Computed properties of MgCd3Pb2O8 (R-3m)

MgCd3Pb2O8 was derived from Cd2SnO4 (Fd-3m) by replacing Sn by Pb, then replacing 25% of the Cd by Mg in an ordered pattern.

Method
LDA: plane-wave DFT (VASP), gave the structure
MACE-MPA-0: machine-learned potential, relaxed for itself

Computing times, on virtual CPUs of a shared server
Method | k-points | Work | Runs | Total CPU time
LDA (VASP) | 6×6×6 | 5 cells of 14 atoms, relaxed | 39 | 2.7 h
r2SCAN (VASP) | 6×6×6 | 5 cells of 14 atoms, fixed geometry | 17 | 73 min
MACE-MPA-0 | n/a | 5 cells of 14 atoms, relaxed, some with phonons and elastic constants | 75 | 0.7 min
This crystal was computed as one of a series. A total includes any relaxation, mostly from another method's geometry, and further runs for band edges, spin states, other properties or references, whose cells and meshes can differ.

Properties
Method | Formation energy (eV/atom) | Volume per atom (Å³) | Bulk modulus (GPa)
LDA | −1.464 | 13.57 | n/a
MACE-MPA-0 | −1.326 | 14.50 | 114

It has no band gap in LDA.

Stability
At 0 K, MACE-MPA-0 finds no imaginary vibration at the zone centre. Its LDA energy of mixing from Cd2PbO4 and Mg2PbO4 in the Fd-3m structure is +22 meV/atom.

Structure
The crystal is trigonal (R-3m). Its primitive cell in fractional coordinates:
a, b, c = 6.511, 6.395, 6.395 Å; α, β, γ = 60°, 60.59°, 60.59°
O 0.893 0.369 0.369
O 0.3896 0.8965 0.357
O 0.3896 0.357 0.8965
O 0.3896 0.357 0.357
O 0.357 0.881 0.881
O 0.8604 0.3535 0.893
O 0.8604 0.893 0.3535
O 0.8604 0.893 0.893
Mg 0.625 0.125 0.125
Cd 0.125 0.625 0.125
Cd 0.125 0.125 0.625
Cd 0.125 0.125 0.125
Pb 0.5065 0.4978 0.4978
Pb 0.7435 0.7522 0.7522

Mg has 6 O at 2.12 Å; Cd has 6 O at 2.23 to 2.27 Å; Pb has 4 O at 2.07 to 2.09 Å.